Relaxed structures: Pt3Ga

A uniaxial stress strained Pt3Ga along [001]. Positive strain is tensile. The atoms and the rest of the lattice relaxed, so that the only stress is the imposed one.

Pt3Ga (Pm-3m), unstable to distortion according to a learned potential, relaxed in PBE (Quantum ESPRESSO):
{"group": "Pm-3m", "cell": {"a": 3.939}, "sites": [["Ga", "1a", 0, 0, 0], ["Pt", "3c", 0, 0.5, 0.5]]}

Pt3Ga (Pm-3m), +1.5% uniaxial strain along [001], relaxed in PBE (Quantum ESPRESSO):
{"group": "P4/mmm", "cell": {"a": 3.919, "c": 3.998}, "sites": [["Ga", "1a", 0, 0, 0], ["Pt", "1c", 0.5, 0.5, 0], ["Pt", "2e", 0, 0.5, 0.5]]}

Pt3Ga (Pm-3m), +3% uniaxial strain along [001], relaxed in PBE (Quantum ESPRESSO):
{"group": "P4/mmm", "cell": {"a": 3.9, "c": 4.057}, "sites": [["Ga", "1a", 0, 0, 0], ["Pt", "1c", 0.5, 0.5, 0], ["Pt", "2e", 0, 0.5, 0.5]]}

Pt3Ga (Pm-3m), +4.5% uniaxial strain along [001], relaxed in PBE (Quantum ESPRESSO):
{"group": "P4/mmm", "cell": {"a": 3.883, "c": 4.116}, "sites": [["Ga", "1a", 0, 0, 0], ["Pt", "1c", 0.5, 0.5, 0], ["Pt", "2e", 0, 0.5, 0.5]]}

Pt3Ga (Pm-3m), +4.5% uniaxial strain along [001], other dimensions held, relaxed in PBE (Quantum ESPRESSO):
{"group": "P4/mmm", "cell": {"a": 3.939, "c": 4.116}, "sites": [["Ga", "1a", 0, 0, 0], ["Pt", "1c", 0.5, 0.5, 0], ["Pt", "2e", 0, 0.5, 0.5]]}
